Relaxed structures: CuInO2

In CuInO2, one In atom in 7 was replaced by Mn, Zr or Ag. All runs used one cell of 28 atoms, in which the atoms and the lattice relaxed.

CuInO2 (R-3m), relaxed in optB88-vdW (SIESTA):
{"group": "R-3m", "cell": {"a": 3.365, "c": 17.577}, "sites": [["Cu", "3a", 0, 0, 0], ["In", "3b", 0, 0, 0.5], ["O", "6c", 0, 0, 0.1056]]}

Mn substituting for In in CuInO2 (R-3m), 1 in 7, spin-polarized, relaxed in r2SCAN (VASP):
{"group": "R-3", "cell": {"a": 8.67, "c": 17.339}, "sites": [["Cu", "3a", 0, 0, 0], ["Cu", "18f", 0.0454, 0.2294, 0.6658], ["In", "18f", 0.0508, 0.2418, 0.1663], ["Mn", "3b", 0, 0, 0.5], ["O", "6c", 0, 0, 0.1053], ["O", "18f", 0.0443, 0.2255, 0.5604], ["O", "18f", 0.0494, 0.2382, 0.7718]]}

Mn substituting for In in CuInO2 (R-3m), 1 in 7, spin-polarized, relaxed in PBEsol (VASP):
{"group": "R-3", "cell": {"a": 8.651, "c": 17.263}, "sites": [["Cu", "3b", 0, 0, 0.5], ["Cu", "18f", 0.043, 0.82, 0.1656], ["In", "18f", 0.0511, 0.8089, 0.666], ["Mn", "3a", 0, 0, 0], ["O", "6c", 0, 0, 0.395], ["O", "18f", 0.043, 0.8221, 0.06], ["O", "18f", 0.0494, 0.8115, 0.2714]]}

Mn substituting for In in CuInO2 (R-3m), 1 in 7, spin-polarized, relaxed in optB88-vdW (SIESTA):
{"group": "R-3", "cell": {"a": 8.785, "c": 17.535}, "sites": [["Cu", "3a", 0, 0, 0], ["Cu", "18f", 0.0415, 0.2196, 0.6656], ["In", "18f", 0.0513, 0.2425, 0.1657], ["Mn", "3b", 0, 0, 0.5], ["O", "6c", 0, 0, 0.105], ["O", "18f", 0.0424, 0.2194, 0.5598], ["O", "18f", 0.0494, 0.2375, 0.7716]]}

Zr substituting for In in CuInO2 (R-3m), 1 in 7, relaxed in r2SCAN (VASP):
{"group": "R-3", "cell": {"a": 8.82, "c": 17.423}, "sites": [["Cu", "3a", 0, 0, 0], ["Cu", "18f", 0.042, 0.227, 0.6667], ["In", "18f", 0.0458, 0.2361, 0.1661], ["O", "6c", 0, 0, 0.105], ["O", "18f", 0.045, 0.2283, 0.5606], ["O", "18f", 0.045, 0.2376, 0.7726], ["Zr", "3b", 0, 0, 0.5]]}

Zr substituting for In in CuInO2 (R-3m), 1 in 7, relaxed in PBEsol (VASP):
{"group": "R-3", "cell": {"a": 8.811, "c": 17.342}, "sites": [["Cu", "3b", 0, 0, 0.5], ["Cu", "18f", 0.0403, 0.8173, 0.1667], ["In", "18f", 0.0458, 0.8095, 0.6658], ["O", "6c", 0, 0, 0.3954], ["O", "18f", 0.0446, 0.8169, 0.0609], ["O", "18f", 0.0447, 0.8079, 0.2724], ["Zr", "3a", 0, 0, 0]]}

Zr substituting for In in CuInO2 (R-3m), 1 in 7, relaxed in optB88-vdW (SIESTA):
{"group": "R-3", "cell": {"a": 8.952, "c": 17.622}, "sites": [["Cu", "3a", 0, 0, 0], ["Cu", "18f", 0.0407, 0.2245, 0.6669], ["In", "18f", 0.0463, 0.2366, 0.1658], ["O", "6c", 0, 0, 0.1047], ["O", "18f", 0.044, 0.2254, 0.5609], ["O", "18f", 0.045, 0.2372, 0.7726], ["Zr", "3b", 0, 0, 0.5]]}

Ag substituting for In in CuInO2 (R-3m), 1 in 7, spin-polarized, relaxed in r2SCAN (VASP):
{"group": "R-3", "cell": {"a": 8.769, "c": 17.393}, "sites": [["Ag", "3b", 0, 0, 0.5], ["Cu", "3a", 0, 0, 0], ["Cu", "18f", 0.0505, 0.245, 0.6666], ["In", "18f", 0.048, 0.2388, 0.1669], ["O", "6c", 0, 0, 0.1056], ["O", "18f", 0.0479, 0.2378, 0.7716], ["O", "18f", 0.0504, 0.2496, 0.5629]]}

Ag substituting for In in CuInO2 (R-3m), 1 in 7, spin-polarized, relaxed in PBEsol (VASP):
{"group": "R-3", "cell": {"a": 8.759, "c": 17.312}, "sites": [["Ag", "3b", 0, 0, 0.5], ["Cu", "3a", 0, 0, 0], ["Cu", "18f", 0.0504, 0.2442, 0.6664], ["In", "18f", 0.0482, 0.239, 0.1669], ["O", "6c", 0, 0, 0.1055], ["O", "18f", 0.0482, 0.2379, 0.7714], ["O", "18f", 0.05, 0.2476, 0.5627]]}

Ag substituting for In in CuInO2 (R-3m), 1 in 7, spin-polarized, relaxed in optB88-vdW (SIESTA):
{"group": "R-3", "cell": {"a": 8.916, "c": 17.572}, "sites": [["Ag", "3a", 0, 0, 0], ["Cu", "3b", 0, 0, 0.5], ["Cu", "18f", 0.051, 0.8057, 0.1664], ["In", "18f", 0.048, 0.8092, 0.6671], ["O", "6c", 0, 0, 0.3943], ["O", "18f", 0.0482, 0.8101, 0.2715], ["O", "18f", 0.0504, 0.8019, 0.0625]]}
